Relaxed structures: La8SiGe5

One point defect at a time was put into La8SiGe5: La interstitial; H interstitial; N interstitial. The perfect cell has 28 atoms. Its lattice was held, and the atoms relaxed.

A neutral La interstitial in La8SiGe5 (I-4), 28-atom cell, relaxed in r2SCAN:
{"group": "P-4", "cell": {"a": 9.391, "c": 9.382}, "sites": [["Ge", "1a", 0, 0, 0], ["Ge", "1d", 0.5, 0.5, 0.5], ["Ge", "4h", 0.1336, 0.2605, 0.3853], ["Ge", "4h", 0.2511, 0.6211, 0.1289], ["La", "1b", 0, 0, 0.5], ["La", "4h", 0.0654, 0.315, 0.0748], ["La", "4h", 0.0762, 0.2106, 0.7224], ["La", "4h", 0.1857, 0.5733, 0.4489], ["La", "4h", 0.3176, 0.5662, 0.8139], ["Si", "2g", 0, 0.5, 0.7867]]}

A neutral La interstitial in La8SiGe5 (I-4), 28-atom cell, relaxed in PBEsol:
{"group": "P-4", "cell": {"a": 9.217, "c": 9.202}, "sites": [["Ge", "1a", 0, 0, 0], ["Ge", "1d", 0.5, 0.5, 0.5], ["Ge", "4h", 0.1329, 0.2608, 0.3836], ["Ge", "4h", 0.2502, 0.619, 0.1281], ["La", "1b", 0, 0, 0.5], ["La", "4h", 0.0692, 0.3172, 0.0704], ["La", "4h", 0.08, 0.2074, 0.7239], ["La", "4h", 0.1809, 0.575, 0.4529], ["La", "4h", 0.3203, 0.5682, 0.8103], ["Si", "2g", 0, 0.5, 0.7828]]}

A neutral H interstitial in La8SiGe5 (I-4), 28-atom cell, relaxed in r2SCAN:
{"group": "P-4", "cell": {"a": 9.391, "c": 9.382}, "sites": [["Ge", "1a", 0, 0, 0], ["Ge", "1d", 0.5, 0.5, 0.5], ["Ge", "4h", 0.1306, 0.2583, 0.3679], ["Ge", "4h", 0.2499, 0.6269, 0.1233], ["H", "1b", 0, 0, 0.5], ["La", "4h", 0.0618, 0.1766, 0.6787], ["La", "4h", 0.0648, 0.316, 0.0529], ["La", "4h", 0.1849, 0.5673, 0.4385], ["La", "4h", 0.3138, 0.5658, 0.8074], ["Si", "2g", 0, 0.5, 0.7445]]}

A neutral H interstitial in La8SiGe5 (I-4), 28-atom cell, relaxed in PBEsol:
{"group": "P-4", "cell": {"a": 9.217, "c": 9.202}, "sites": [["Ge", "1a", 0, 0, 0], ["Ge", "1d", 0.5, 0.5, 0.5], ["Ge", "4h", 0.1289, 0.2575, 0.3688], ["Ge", "4h", 0.2499, 0.626, 0.1241], ["H", "1b", 0, 0, 0.5], ["La", "4h", 0.0658, 0.1744, 0.6833], ["La", "4h", 0.0674, 0.3197, 0.05], ["La", "4h", 0.1814, 0.5699, 0.4429], ["La", "4h", 0.317, 0.5688, 0.8044], ["Si", "2g", 0, 0.5, 0.7461]]}

A neutral N interstitial in La8SiGe5 (I-4), 28-atom cell, relaxed in r2SCAN:
29
Lattice="0 0 9.382 0 9.3909 0 -9.3909 0 0" pbc="T T T"
La -8.867 3.128 0.34
La -0.577 6.472 0.642
Ge -2.405 3.466 1.133
Ge -6.969 5.957 1.206
La -5.358 2.949 1.76
La -4.056 6.451 1.781
Si -4.695 0.009 2.33
La -1.735 0.615 2.873
La -7.643 8.749 2.866
Ge -8.248 2.333 3.403
Ge -1.216 7.045 3.622
La -1.76 4.05 4.049
La -7.614 5.267 4.068
Ge -4.674 4.693 4.709
La -5.303 1.765 5.245
La -4.06 7.663 5.231
Ge -2.379 1.16 5.836
Ge -7.053 8.118 5.854
La -8.767 1.446 6.317
Si -9.266 4.356 6.596
La -0.571 7.372 6.624
La -2.801 4.151 7.566
La -6.565 5.328 7.617
N -0.116 5.302 8.067
Ge -5.85 2.379 8.188
Ge -3.59 7.052 8.193
La -2.949 0.632 8.793
La -6.397 8.816 8.815
Ge -9.381 0.053 9.35

A neutral N interstitial in La8SiGe5 (I-4), 28-atom cell, relaxed in PBEsol:
29
Lattice="0 0 9.2024 0 9.2168 0 -9.2168 0 0" pbc="T T T"
La -8.678 3.105 0.293
La -0.639 6.337 0.64
Ge -2.371 3.404 1.113
Ge -6.854 5.851 1.157
La -5.287 2.925 1.759
La -3.974 6.306 1.792
Si -4.609 0.015 2.291
La -1.674 0.64 2.789
La -7.527 8.561 2.782
Ge -8.096 2.297 3.335
Ge -1.179 6.915 3.584
La -1.716 3.936 3.99
La -7.496 5.206 3.989
Ge -4.595 4.612 4.635
La -5.231 1.694 5.109
La -3.949 7.557 5.11
Ge -2.319 1.146 5.736
Ge -6.904 7.959 5.734
La -8.557 1.393 6.22
Si -9.055 4.264 6.427
La -0.573 7.261 6.54
La -2.722 4.047 7.383
La -6.393 5.251 7.43
N -0.199 5.158 7.905
Ge -5.726 2.336 8.025
Ge -3.537 6.914 8.048
La -2.933 0.641 8.663
La -6.247 8.635 8.678
Ge -9.21 0.06 9.178
